Trigonal Sn4ZrGe5 from first principles

Sn4ZrGe5 was derived from Sn4SiGe5 (R3m; itself made from Ge by substitution) by replacing Si by Zr.

We optimised the atoms and lattice with plane-wave r2SCAN in VASP, keeping the symmetry. For comparison we relaxed it with the machine-learned potential MACE-MPA-0.

Computing times, on virtual CPUs of a shared Intel Xeon server
Method | k-points | One run
r2SCAN (VASP) | 8×8×8 | 3.2 min on 12 CPUs
MACE-MPA-0 | n/a | under 1 s on 1 CPU
One run is the wall time to compute the 10-atom cell from scratch, at fixed geometry with those k-points, plus any analysis of its bands, orbitals and charges, which differs between methods.

The density of states is a broadened average over interpolated bands, and can be 20% or more from the value at the Fermi level itself.

The crystal is trigonal (R3m). Its primitive cell in JSON:
{"lattice_angstrom": [[2.1518, 3.727, 0.0], [-2.1518, 3.727, 0.0], [0.0, -2.4847, 18.0819]], "species": ["Zr", "Ge", "Ge", "Ge", "Ge", "Ge", "Sn", "Sn", "Sn", "Sn"], "fractional": [[0.6541, 0.6541, 0.9624], [0.0041, 0.0041, 0.0124], [0.2484, 0.2484, 0.7451], [0.7953, 0.7953, 0.3859], [0.4485, 0.4485, 0.3454], [0.4031, 0.4031, 0.2092], [0.5996, 0.5996, 0.7989], [0.1999, 0.1999, 0.5996], [0.844, 0.844, 0.5321], [0.053, 0.053, 0.1591]]}

At 0 K, MACE-MPA-0 finds no imaginary vibration in a supercell of 40 atoms. In r2SCAN it is unstable against its elements.

Property | r2SCAN | MACE-MPA-0
Formation energy (eV/atom) | 0.133 | 0.135
Volume per atom (Å³) | 29.00 | 29.30
Bulk modulus (GPa) | n/a | 49
Density of states at E_F (states/eV per atom) | 0.20 | n/a

It has no band gap in r2SCAN, and the states at the Fermi level are mainly Zr d and Sn p. The tight-binding model GFN1-xTB has no result, as it failed a test of convergence.